Orthorhombic NbWTa2Ge8 from first principles

NbWTa2Ge8 was derived from NbWMo2Ge8 (Pmmm; itself made from WMoSi4 by substitution) by replacing Mo by Ta.

How was it computed?
GPAW relaxed the cell in PBEsol, with GPAW's PBE PAW data sets, plane waves to 500 eV, Gaussian smearing of 0.1 eV. A copy was also relaxed with the machine-learned potential PET-OMAD-S and PBE+rVV10L (VASP).

Computing times, on virtual CPUs of a shared server
Method | k-points | One run
PBEsol (GPAW) | 10×5×4 | 2.1 min on 6 CPUs
PBE+rVV10L (VASP) | 10×5×4 | not given
MS2 (GPAW) | 10×5×4 | 3.9 min on 8 CPUs
PET-OMAD-S | n/a | under 1 s on 1 CPU
One run is the wall time to compute the 12-atom cell from scratch, at fixed geometry with those k-points, plus any analysis of its bands, orbitals and charges, which differs between methods.

The density of states is a broadened average over interpolated bands, and can be 20% or more from the value at the Fermi level itself.

Where are the atoms?
The crystal is orthorhombic (Pmmm). Its primitive cell in POSCAR format:
NbWTa2Ge8
1.0
3.3455 0 0
0 0 -6.6966
0 8.3804 0
Ge Nb Ta W
8 1 2 1
Direct
0.5 0.5 0.1651
0 0.2471 0.662
0 0.2471 0.338
0.5 0.5 0.8349
0.5 0 0.1661
0 0.7529 0.662
0 0.7529 0.338
0.5 0 0.8339
0.5 0.5 0.5
0 0.2495 0
0 0.7505 0
0.5 0 0.5

What does the calculation predict?
Property | Method and value
Formation energy (eV/atom) | PBEsol gives −0.262, PET-OMAD-S gives −0.224, PBE+rVV10L gives −0.192
Volume per atom (Å³) | PBEsol gives 15.65, PET-OMAD-S gives 15.67, PBE+rVV10L gives 16.18
Bulk modulus (GPa) | PET-OMAD-S gives 156
Density of states within 0.4 eV of E_F (states/eV per atom) | PBEsol gives 0.28, PBE+rVV10L gives 0.30

It has no band gap in PBEsol, and the states at the Fermi level are mainly Ta d, Nb d and W d.

What is known of its stability?
At 0 K, PET-OMAD-S finds no imaginary vibration in a supercell of 24 atoms.